Fe5CoNi2 (Cmm2)

The starting structure is that of Fe (Im-3m), with 1/4 of the Fe replaced by Ni and 1/8 of the Fe replaced by Co in one ordered arrangement.

PBEsol: plane-wave DFT, gave the structure
MACE-MPA-0: machine-learned potential, relaxed for itself
r2SCAN: meta-GGA DFT, at the PBEsol geometry

Computing times, on virtual CPUs of a shared Intel Xeon (Granite Rapids) server
Method | k-points | One run
PBEsol | 15×15×2 | 55 s on 16 CPUs
r2SCAN | 15×15×2 | 3.1 min on 4 CPUs
MACE-MPA-0 | n/a | under 1 s on 1 CPU
One run is the wall time to compute the 8-atom cell from scratch, at fixed geometry with those k-points, plus any analysis of its bands, orbitals and charges, which differs between methods.

The density of states is a broadened average over interpolated bands, and can be 20% or more from the value at the Fermi level itself. The spins were started parallel, and another order may lie lower.

The crystal is orthorhombic, Cmm2 (No. 35), with a = 2.924 Å, b = 3.847 Å, c = 15.422 Å. Its sites are Fe 2b (0, 1/2, 0.1220), 2a (0, 0, 0.2486), 2b (0, 1/2, 0.3755), 2a (0, 0, 0.5026), 2b (0, 1/2, 0.8744); Co 2b (0, 1/2, 0.6278); Ni 2a (0, 0, 0.9980), 2a (0, 0, 0.7511).

Property | PBEsol | MACE-MPA-0 | r2SCAN
Formation energy (eV/atom) | 0.031 | 0.019 | n/a
Spin moment per atom (μB) | 1.83 | n/a | 2.06
Volume per atom (Å³) | 10.84 | 11.63 | n/a
Bulk modulus (GPa) | n/a | 196 | n/a
Density of states at E_F (states/eV per atom) | 1.03 | n/a | 0.63

It has no band gap in PBEsol, and the states at the Fermi level are mainly Fe d and Ni d. The force field MEAM has no result, as it relaxes the parent to another structure.

At 0 K, MACE-MPA-0 finds no imaginary vibration at the zone centre. In PBEsol it is unstable against its elements.